Relaxed structures: In3Al3As5Sb

The amount of Zn in In3Al3As5Sb was varied, by putting it in place of one Al atom (site 3 of 3) in cells of 36 and 24 atoms. In each cell the atoms and the lattice relaxed.

Zn substituting for Al (site 3 of 3) in In3Al3As5Sb (Cm), 11.1% Zn, relaxed in PBE (VASP):
36
Lattice="7.0398 6.4095 -0.004 -7.0398 6.4095 0.004 -5.126 0 10.9244" pbc="T T T"
As 0.03 4.28 0.214
As -7.036 6.41 0.22
As 0.03 8.539 0.214
Al -0.666 2.149 1.397
Al -0.665 6.41 1.415
Al -0.666 10.67 1.397
As -3.131 2.153 1.887
As -3.155 6.41 1.876
As -3.131 10.666 1.887
Zn 3.227 6.41 3.037
Al -3.803 4.267 3.068
Al -3.803 8.552 3.068
As 0.76 6.41 3.443
As -6.285 4.272 3.461
As -6.285 8.547 3.461
In 0.007 4.293 4.846
In 0.007 8.526 4.846
In -7.027 6.41 4.887
As 4.433 6.41 5.219
As -2.624 4.264 5.258
As -2.624 8.555 5.258
In -3.234 2.106 6.685
In -3.227 6.41 6.703
In -3.234 10.713 6.685
As 1.222 4.274 7.232
As 1.222 8.545 7.232
As -5.802 6.41 7.261
In -6.312 4.267 8.747
In 0.734 6.41 8.735
In -6.312 8.552 8.747
Sb -2.045 2.136 9.264
Sb -2.033 6.41 9.279
Sb -2.045 10.683 9.264
Al -9.697 6.41 10.741
Al -2.626 4.27 10.757
Al -2.626 8.549 10.757

Zn substituting for Al (site 3 of 3) in In3Al3As5Sb (Cm), 16.7% Zn, relaxed in PBE (VASP):
24
Lattice="-7.0463 2.1202 0.0328 -0.0009 8.478 0.0021 -1.8715 -2.122 -10.9856" pbc="T T T"
As -1.858 2.114 -10.757
As -8.882 8.478 -10.746
Al -2.558 -0.019 -9.556
Al -2.546 4.251 -9.574
As -5.022 -0.006 -9.083
As -5.011 4.244 -9.075
Zn -5.708 2.116 -7.895
Al -5.691 6.357 -7.893
As -8.173 2.129 -7.493
As -8.176 6.356 -7.478
In -1.899 2.098 -6.082
In -1.894 6.382 -6.104
As -4.519 2.132 -5.712
As -4.525 6.35 -5.689
In -5.126 4.215 -4.218
In -5.135 8.502 -4.25
As -0.667 2.121 -3.699
As -0.673 6.355 -3.717
In -1.168 -0.006 -2.188
In -1.165 4.242 -2.179
Sb -3.948 8.465 -1.673
Sb -3.939 4.247 -1.635
Al -4.545 2.101 -0.14
Al -4.563 6.369 -0.115
